Relaxed structures: KRbAl2S4

In KRbAl2S4, every S atom was replaced by Se or Te. Each began in the structure of KRbAl2S4, and the atoms and the lattice relaxed within its symmetry.

KRbAl2S4 (Pm), relaxed in r2SCAN (our DFT code):
{"group": "Pm", "cell": {"a": 6.852, "b": 5.797, "c": 6.976, "beta": 117.94}, "sites": [["Al", "2c", 0.6052, 0.2504, 0.9952], ["K", "1a", 0.8208, 0, 0.6431], ["Rb", "1b", 0.1739, 0.5, 0.3898], ["S", "1a", 0.3454, 0, 0.7737], ["S", "1a", 0.877, 0, 0.1949], ["S", "1b", 0.5284, 0.5, 0.1954], ["S", "1b", 0.7117, 0.5, 0.8127]]}

KRbAl2S4 (Pm), relaxed in LDA (our DFT code):
{"group": "Pm", "cell": {"a": 6.423, "b": 5.727, "c": 6.721, "beta": 116.93}, "sites": [["Al", "2c", 0.6085, 0.2505, 0.9955], ["K", "1a", 0.7996, 0, 0.6262], ["Rb", "1b", 0.1657, 0.5, 0.4063], ["S", "1a", 0.3378, 0, 0.7654], ["S", "1a", 0.8944, 0, 0.1981], ["S", "1b", 0.5299, 0.5, 0.2066], ["S", "1b", 0.7232, 0.5, 0.8064]]}

KRbAl2S4 (Pm), relaxed in r2SCAN+D3(BJ) (our DFT code) (doubtful: it relaxed to a cell whose proportions differ from the given one's by over 8%):
{"group": "Pm", "cell": {"a": 6.256, "b": 5.787, "c": 6.885, "beta": 114.96}, "sites": [["Al", "2c", 0.615, 0.2506, 0.9964], ["K", "1a", 0.772, 0, 0.597], ["Rb", "1b", 0.1634, 0.5, 0.4307], ["S", "1a", 0.3412, 0, 0.7813], ["S", "1a", 0.9011, 0, 0.1881], ["S", "1b", 0.5263, 0.5, 0.2], ["S", "1b", 0.7337, 0.5, 0.8101]]}

KRbAl2Se4 (Pm), unstable to distortion according to a learned potential, relaxed in PBEsol (VASP):
{"group": "Pm", "cell": {"a": 7.058, "b": 6.051, "c": 7.161, "beta": 118.3}, "sites": [["Al", "2c", 0.6063, 0.2505, 0.9954], ["K", "1a", 0.8126, 0, 0.644], ["Rb", "1b", 0.1658, 0.5, 0.3873], ["Se", "1a", 0.334, 0, 0.7615], ["Se", "1a", 0.8932, 0, 0.2032], ["Se", "1b", 0.5353, 0.5, 0.2115], ["Se", "1b", 0.7141, 0.5, 0.8018]]}

KRbAl2Te4 (P2/m), relaxed in PBEsol (VASP):
{"group": "P2/m", "cell": {"a": 6.166, "b": 6.537, "c": 7.696, "beta": 112.81}, "sites": [["Al", "2i", 0, 0.25, 0], ["K", "1c", 0, 0, 0.5], ["Rb", "1h", 0.5, 0.5, 0.5], ["Te", "2m", 0.3334, 0, 0.2077], ["Te", "2n", 0.1394, 0.5, 0.7976]]}

KRbAl2Te4 (P2/m), relaxed in LDA (our DFT code):
{"group": "P2/m", "cell": {"a": 5.927, "b": 6.423, "c": 7.592, "beta": 112.44}, "sites": [["Al", "2i", 0, 0.25, 0], ["K", "1c", 0, 0, 0.5], ["Rb", "1h", 0.5, 0.5, 0.5], ["Te", "2m", 0.3431, 0, 0.2103], ["Te", "2n", 0.1455, 0.5, 0.7956]]}

KRbAl2Te4 (P2/m), relaxed in r2SCAN+D3(BJ) (our DFT code):
{"group": "P2/m", "cell": {"a": 6.124, "b": 6.515, "c": 7.746, "beta": 112.5}, "sites": [["Al", "2i", 0, 0.2501, 0], ["K", "1c", 0, 0, 0.5], ["Rb", "1h", 0.5, 0.5, 0.5], ["Te", "2m", 0.3334, 0, 0.2055], ["Te", "2n", 0.1406, 0.5, 0.7991]]}

KRbAl2Se4 (Pm), held on the lattice of KRbAl2S4, relaxed in r2SCAN (our DFT code):
{"group": "Pm", "cell": {"a": 6.852, "b": 5.797, "c": 6.975, "beta": 117.94}, "sites": [["Al", "2c", 0.6134, 0.2506, 0.9973], ["K", "1a", 0.7712, 0, 0.5974], ["Rb", "1b", 0.1681, 0.5, 0.4207], ["Se", "1a", 0.3234, 0, 0.7693], ["Se", "1a", 0.9133, 0, 0.197], ["Se", "1b", 0.5328, 0.5, 0.2183], ["Se", "1b", 0.732, 0.5, 0.8027]]}

KRbAl2Se4 (Pm), held on the lattice of KRbAl2S4, relaxed in PBEsol (VASP):
{"group": "Pm", "cell": {"a": 6.854, "b": 5.776, "c": 6.897, "beta": 118.55}, "sites": [["Al", "2c", 0.612, 0.2505, 0.9974], ["K", "1a", 0.7738, 0, 0.6012], ["Rb", "1b", 0.1676, 0.5, 0.415], ["Se", "1a", 0.3184, 0, 0.7631], ["Se", "1a", 0.9167, 0, 0.2007], ["Se", "1b", 0.5367, 0.5, 0.2256], ["Se", "1b", 0.7304, 0.5, 0.7996]]}

KRbAl2Se4 (Pm), held on the lattice of KRbAl2S4, relaxed in LDA (CP2K):
{"group": "Pm", "cell": {"a": 6.578, "b": 5.713, "c": 6.723, "beta": 117.72}, "sites": [["Al", "2c", 0.6163, 0.2506, 0.9974], ["K", "1a", 0.7538, 0, 0.5841], ["Rb", "1b", 0.1624, 0.5, 0.4345], ["Se", "1a", 0.3148, 0, 0.7635], ["Se", "1a", 0.9288, 0, 0.1974], ["Se", "1b", 0.5286, 0.5, 0.224], ["Se", "1b", 0.7466, 0.5, 0.8016]]}
